Crystal record: Hf4Ir3RhAs4 (P-43m)

This crystal was built from HfRhAs (F-43m) by replacing 75% of the Rh by Ir in an ordered pattern.

How was it computed?
Structure relaxed by r2SCAN in the program VASP. Also run on that structure: the hybrid HSE06 (VASP). Relaxed separately: PBEsol (VASP).

Computing times, on virtual CPUs of a shared Intel Xeon server
Method | k-points | One run
r2SCAN (VASP) | 4×4×4 | not given
r2SCAN (GPAW) | 4×4×4 | 6 min on 2 CPUs
PBEsol (VASP) | 4×4×4 | not given
LAK (VASP) | 4×4×4 | not given
HSE06 (VASP) | 2×2×2 | not given
One run is the wall time to compute the 12-atom cell from scratch, at fixed geometry with those k-points, plus any analysis of its bands, orbitals and charges, which differs between methods.

Spin-orbit coupling is left out of the properties listed below, though the crystal holds Ir.

Where are the atoms?
data_Hf4Ir3RhAs4
_symmetry_space_group_name_H-M 'P-43m'
_symmetry_Int_Tables_number 215
_cell_length_a 6.076
_cell_length_b 6.076
_cell_length_c 6.076
_cell_angle_alpha 90
_cell_angle_beta 90
_cell_angle_gamma 90
loop_
_atom_site_label
_atom_site_fract_x
_atom_site_fract_y
_atom_site_fract_z
As1 0.2502 0.2502 0.7498
Ir1 0 0 0.5
Rh1 0.5 0.5 0.5
Hf1 0.2515 0.2515 0.2515

What does the calculation predict?
Band gap (eV): r2SCAN gives 0.07, HSE06 gives 0.52, PBEsol gives 0.00
Formation energy (eV/atom): r2SCAN gives −1.049, PBEsol gives −0.916
Volume per atom (Å³): r2SCAN gives 18.70, PBEsol gives 18.46
Bulk modulus (GPa): r2SCAN gives 174, PBEsol gives 175
Shear modulus (GPa): r2SCAN gives 65, PBEsol gives 63
Debye temperature from elasticity (K): r2SCAN gives 286, PBEsol gives 281

The r2SCAN gap is so narrow that the bands may be crossed or inverted.

What is known of its stability?
At 0 K, PBEsol finds no imaginary vibration at the zone centre.